Relaxed structures: W3GeSi5

A uniaxial stress strained W3GeSi5 along [001]. Positive strain is tensile. Indices refer to the conventional cell of the ordered crystal (Fmm2). On the tetragonal axes of the simpler crystal in which Si and Ge aren't told apart, [001] is of the type <001>. The atoms and the rest of the lattice relaxed, so that the only stress is the imposed one.

W3GeSi5 (Fmm2), relaxed in WC (SIESTA):
{"group": "Fmm2", "cell": {"a": 4.575, "b": 13.726, "c": 7.916}, "sites": [["Ge", "4a", 0, 0, 0.0011], ["Si", "4a", 0, 0, 0.6691], ["Si", "8c", 0, 0.1662, 0.4977], ["Si", "8c", 0, 0.1689, 0.1686], ["W", "4a", 0, 0, 0.3344], ["W", "8c", 0, 0.1677, 0.8314]]}

W3GeSi5 (Fmm2), -1% uniaxial strain along [001], relaxed in r2SCAN (VASP):
{"group": "Fmm2", "cell": {"a": 4.582, "b": 13.74, "c": 7.784}, "sites": [["Ge", "4a", 0, 0, 0.0004], ["Si", "4a", 0, 0, 0.6689], ["Si", "8c", 0, 0.1663, 0.4976], ["Si", "8c", 0, 0.1688, 0.1689], ["W", "4a", 0, 0, 0.3342], ["W", "8c", 0, 0.1677, 0.8317]]}

W3GeSi5 (Fmm2), -1% uniaxial strain along [001], relaxed in PBE (GPAW):
{"group": "Fmm2", "cell": {"a": 4.607, "b": 13.819, "c": 7.861}, "sites": [["Ge", "4a", 0, 0, 0.0008], ["Si", "4a", 0, 0, 0.6688], ["Si", "8c", 0, 0.1662, 0.4978], ["Si", "8c", 0, 0.1689, 0.1686], ["W", "4a", 0, 0, 0.3343], ["W", "8c", 0, 0.1678, 0.8316]]}

W3GeSi5 (Fmm2), -1% uniaxial strain along [001], relaxed in WC (SIESTA):
{"group": "Fmm2", "cell": {"a": 4.584, "b": 13.751, "c": 7.837}, "sites": [["Ge", "4a", 0, 0, 0.001], ["Si", "4a", 0, 0, 0.6688], ["Si", "8c", 0, 0.1662, 0.4979], ["Si", "8c", 0, 0.1689, 0.1685], ["W", "4a", 0, 0, 0.3344], ["W", "8c", 0, 0.1677, 0.8315]]}

W3GeSi5 (Fmm2), -2% uniaxial strain along [001], relaxed in r2SCAN (VASP):
{"group": "Fmm2", "cell": {"a": 4.59, "b": 13.764, "c": 7.705}, "sites": [["Ge", "4a", 0, 0, 0.0003], ["Si", "4a", 0, 0, 0.6686], ["Si", "8c", 0, 0.1663, 0.4978], ["Si", "8c", 0, 0.1688, 0.1688], ["W", "4a", 0, 0, 0.3343], ["W", "8c", 0, 0.1677, 0.8319]]}

W3GeSi5 (Fmm2), -2% uniaxial strain along [001], relaxed in PBE (GPAW):
{"group": "Fmm2", "cell": {"a": 4.616, "b": 13.844, "c": 7.782}, "sites": [["Ge", "4a", 0, 0, 0.0007], ["Si", "4a", 0, 0, 0.6686], ["Si", "8c", 0, 0.1662, 0.498], ["Si", "8c", 0, 0.1689, 0.1685], ["W", "4a", 0, 0, 0.3343], ["W", "8c", 0, 0.1678, 0.8318]]}

W3GeSi5 (Fmm2), -2% uniaxial strain along [001], relaxed in WC (SIESTA):
{"group": "Fmm2", "cell": {"a": 4.592, "b": 13.776, "c": 7.758}, "sites": [["Ge", "4a", 0, 0, 0.0008], ["Si", "4a", 0, 0, 0.6685], ["Si", "8c", 0, 0.1662, 0.498], ["Si", "8c", 0, 0.1689, 0.1683], ["W", "4a", 0, 0, 0.3345], ["W", "8c", 0, 0.1677, 0.8317]]}

W3GeSi5 (Fmm2), -3% uniaxial strain along [001], relaxed in r2SCAN (VASP):
{"group": "Fmm2", "cell": {"a": 4.598, "b": 13.789, "c": 7.626}, "sites": [["Ge", "4a", 0, 0, 0.0001], ["Si", "4a", 0, 0, 0.6684], ["Si", "8c", 0, 0.1663, 0.4979], ["Si", "8c", 0, 0.1689, 0.1687], ["W", "4a", 0, 0, 0.3343], ["W", "8c", 0, 0.1677, 0.832]]}

W3GeSi5 (Fmm2), -3% uniaxial strain along [001], relaxed in PBE (GPAW):
{"group": "Fmm2", "cell": {"a": 4.625, "b": 13.87, "c": 7.702}, "sites": [["Ge", "4a", 0, 0, 0.0005], ["Si", "4a", 0, 0, 0.6683], ["Si", "8c", 0, 0.1662, 0.4981], ["Si", "8c", 0, 0.1689, 0.1684], ["W", "4a", 0, 0, 0.3344], ["W", "8c", 0, 0.1678, 0.8319]]}

W3GeSi5 (Fmm2), -3% uniaxial strain along [001], relaxed in WC (SIESTA):
{"group": "Fmm2", "cell": {"a": 4.601, "b": 13.801, "c": 7.679}, "sites": [["Ge", "4a", 0, 0, 0.0007], ["Si", "4a", 0, 0, 0.6683], ["Si", "8c", 0, 0.1661, 0.4981], ["Si", "8c", 0, 0.1689, 0.1683], ["W", "4a", 0, 0, 0.3345], ["W", "8c", 0, 0.1677, 0.8319]]}

W3GeSi5 (Fmm2), -3% uniaxial strain along [001], other dimensions held, relaxed in r2SCAN (VASP):
{"group": "Fmm2", "cell": {"a": 4.574, "b": 13.716, "c": 7.626}, "sites": [["Ge", "4a", 0, 0, 0.0003], ["Si", "4a", 0, 0, 0.6683], ["Si", "8c", 0, 0.1663, 0.4981], ["Si", "8c", 0, 0.1688, 0.1685], ["W", "4a", 0, 0, 0.3343], ["W", "8c", 0, 0.1677, 0.832]]}

W3GeSi5 (Fmm2), -3% uniaxial strain along [001], other dimensions held, relaxed in PBE (GPAW):
{"group": "Fmm2", "cell": {"a": 4.598, "b": 13.795, "c": 7.702}, "sites": [["Ge", "4a", 0, 0, 0.0007], ["Si", "4a", 0, 0, 0.6682], ["Si", "8c", 0, 0.1662, 0.4982], ["Si", "8c", 0, 0.1689, 0.1683], ["W", "4a", 0, 0, 0.3343], ["W", "8c", 0, 0.1678, 0.8319]]}

W3GeSi5 (Fmm2), -3% uniaxial strain along [001], other dimensions held, relaxed in WC (SIESTA):
{"group": "Fmm2", "cell": {"a": 4.575, "b": 13.726, "c": 7.679}, "sites": [["Ge", "4a", 0, 0, 0.0008], ["Si", "4a", 0, 0, 0.6682], ["Si", "8c", 0, 0.1661, 0.4983], ["Si", "8c", 0, 0.1688, 0.1681], ["W", "4a", 0, 0, 0.3344], ["W", "8c", 0, 0.1677, 0.8319]]}
